Relaxed structures: LaYAl2O6

In LaYAl2O6, every Y atom was replaced by Sc, Lu or Bi. Each began in the structure of LaYAl2O6, and the atoms and the lattice relaxed within its symmetry.

LaBiAl2O6 (Fm-3m), held on the lattice of LaYAl2O6, relaxed in PBEsol (VASP):
{"group": "Fm-3m", "cell": {"a": 7.453}, "sites": [["Al", "8c", 0.25, 0.25, 0.25], ["Bi", "4b", 0, 0, 0.5], ["La", "4a", 0, 0, 0], ["O", "24d", 0, 0.25, 0.25]]}
